Relaxed structures: MgHgZn2S4

In MgHgZn2S4, every Mg atom was replaced by Cd or Sn. Each began in the structure of MgHgZn2S4, and the atoms and the lattice relaxed within its symmetry.

MgHgZn2S4 (I-42m), relaxed in HSE06 (VASP):
{"group": "I-42m", "cell": {"a": 5.571, "c": 11.341}, "sites": [["Hg", "2b", 0, 0, 0.5], ["Mg", "2a", 0, 0, 0], ["S", "8i", 0.2409, 0.2409, 0.8653], ["Zn", "4d", 0, 0.5, 0.25]]}

MgHgZn2S4 (I-42m), relaxed in PBEsol (VASP):
{"group": "I-42m", "cell": {"a": 5.508, "c": 11.309}, "sites": [["Hg", "2b", 0, 0, 0.5], ["Mg", "2a", 0, 0, 0], ["S", "8i", 0.2416, 0.2416, 0.8639], ["Zn", "4d", 0, 0.5, 0.25]]}

SnHgZn2S4 (I-42m), unstable to distortion according to a learned potential, relaxed in PBEsol (VASP):
{"group": "I-42m", "cell": {"a": 5.615, "c": 11.994}, "sites": [["Hg", "2b", 0, 0, 0.5], ["S", "8i", 0.2346, 0.2346, 0.3539], ["Sn", "2a", 0, 0, 0], ["Zn", "4d", 0, 0.5, 0.25]]}

SnHgZn2S4 (I-42m), unstable to distortion according to a learned potential, relaxed in r2SCAN (VASP):
{"group": "I-42m", "cell": {"a": 5.651, "c": 12.093}, "sites": [["Hg", "2b", 0, 0, 0.5], ["S", "8i", 0.2348, 0.2348, 0.3536], ["Sn", "2a", 0, 0, 0], ["Zn", "4d", 0, 0.5, 0.25]]}

CdHgZn2S4 (I-42m), held on the lattice of MgHgZn2S4, relaxed in HSE06 (VASP):
{"group": "I-42m", "cell": {"a": 5.571, "c": 11.341}, "sites": [["Cd", "2a", 0, 0, 0], ["Hg", "2b", 0, 0, 0.5], ["S", "8i", 0.2487, 0.2487, 0.8618], ["Zn", "4d", 0, 0.5, 0.25]]}

CdHgZn2S4 (I-42m), held on the lattice of MgHgZn2S4, relaxed in PBEsol (VASP):
{"group": "I-42m", "cell": {"a": 5.508, "c": 11.309}, "sites": [["Cd", "2a", 0, 0, 0], ["Hg", "2b", 0, 0, 0.5], ["S", "8i", 0.2482, 0.2482, 0.861], ["Zn", "4d", 0, 0.5, 0.25]]}
